Relaxed structures: InGaAl2Sb4

In InGaAl2Sb4, one Al atom in 8 (site 2 of 2) was replaced by Zn or Sn. All runs used one cell of 32 atoms, in which the atoms and the lattice relaxed.

InGaAl2Sb4 (P1), relaxed in PBE (VASP):
32
Lattice="-7.4062 -6.7019 -0.0056 -6.0548 2.2344 -7.6379 8.7569 -2.2328 -7.6248" pbc="T T T"
Al -4.677 -6.701 -15.232
Sb -3.997 -4.467 -13.831
Ga -1.337 -4.466 -13.355
Sb -0.631 -2.232 -12.021
Al -5.393 -4.467 -11.489
Al 2.013 -2.233 -11.483
Sb -4.84 -6.701 -10.045
Sb 2.566 -4.467 -10.039
Sb -4.84 -2.233 -10.045
In -9.431 -4.467 -9.554
In -2.025 -6.7 -9.548
In -2.025 -2.233 -9.548
Sb -1.283 -4.466 -7.993
Sb -8.689 -2.232 -8
Sb 6.123 -2.232 -7.987
Sb -1.283 0.002 -7.994
Al -6.028 -6.702 -7.601
Al 1.378 -4.468 -7.595
Al -6.028 -2.234 -7.602
Sb -5.348 -4.468 -6.2
Sb 2.058 -2.234 -6.194
Sb -5.348 0 -6.2
Ga -2.689 -4.467 -5.724
Ga 4.718 -2.233 -5.718
Ga -2.688 0.001 -5.725
Sb -1.982 -6.701 -4.389
Sb -9.388 -4.467 -4.396
Sb -1.982 -2.233 -4.389
Al -6.744 -4.468 -3.858
Al 0.662 -2.234 -3.852
Sb -6.191 -6.702 -2.413
In -3.376 -2.234 -1.917

Zn substituting for Al (site 2 of 2) in InGaAl2Sb4 (P1), 1 in 8, relaxed in PBE (VASP):
32
Lattice="-7.4126 -6.6706 -0.009 -6.0653 2.2261 -7.6463 8.7518 -2.2121 -7.6136" pbc="T T T"
Sb -4.021 -4.462 -13.847
Ga -1.385 -4.422 -13.351
Sb -0.628 -2.199 -12.023
Al -5.382 -4.421 -11.508
Al 2.025 -2.227 -11.491
Sb -4.864 -6.657 -10.056
Sb 2.537 -4.452 -10.028
Sb -4.854 -2.204 -10.038
In -9.491 -4.433 -9.598
In -2.042 -2.21 -9.563
In -2.058 -6.698 -9.55
Sb -1.288 -4.447 -7.991
Sb -8.698 -2.218 -7.998
Sb 6.179 -2.215 -7.962
Sb -1.302 0.025 -7.983
Al -6.043 -6.663 -7.613
Al 1.38 -4.458 -7.57
Zn -13.419 -4.448 -7.603
Al -6.028 -2.202 -7.585
Sb -5.358 -4.443 -6.208
Sb 2.043 -2.213 -6.196
Sb -5.367 0.029 -6.217
Ga 4.704 -2.215 -5.753
Ga -2.7 -4.446 -5.724
Ga -2.732 -0.012 -5.717
Sb -1.971 -6.67 -4.391
Sb -9.4 -4.444 -4.403
Sb -1.977 -2.223 -4.372
Al -6.746 -4.475 -3.865
Al 0.675 -2.197 -3.842
Sb -6.229 -6.665 -2.385
In -3.408 -2.201 -1.914

Sn substituting for Al (site 2 of 2) in InGaAl2Sb4 (P1), 1 in 8, relaxed in PBE (VASP):
32
Lattice="-7.4935 -6.7427 -0.0092 -6.1305 2.2488 -7.6914 8.8559 -2.2457 -7.6695" pbc="T T T"
Sn 2.726 0.002 -15.332
Sb -4.006 -4.376 -13.84
Ga -1.313 -4.487 -13.43
Sb -0.631 -2.238 -12.086
Al -5.491 -4.486 -11.537
Al 2.01 -2.242 -11.519
Sb -4.912 -6.731 -10.107
Sb 2.58 -4.501 -10.103
Sb -4.882 -2.246 -10.106
In -2.079 -6.69 -9.632
In -9.495 -4.499 -9.617
In -2.046 -2.252 -9.608
Sb -8.787 -2.241 -8.059
Sb 6.027 -2.244 -8.07
Sb -1.296 -4.489 -8.037
Sb -1.287 -0.007 -8.049
Al 1.372 -4.466 -7.658
Al -6.117 -2.279 -7.675
Al -6.111 -6.739 -7.648
Sb -5.409 -4.496 -6.25
Sb 2.072 -2.244 -6.234
Sb -5.373 -0.118 -6.161
Ga -2.726 -4.491 -5.764
Ga -2.679 -0.006 -5.759
Ga 4.744 -2.245 -5.708
Sb -1.998 -6.731 -4.425
Sb -9.502 -4.498 -4.424
Sb -1.998 -2.257 -4.418
Al -6.847 -4.465 -3.926
Al 0.653 -2.29 -3.903
Sb -6.178 -6.744 -2.565
In -3.44 -2.287 -1.965
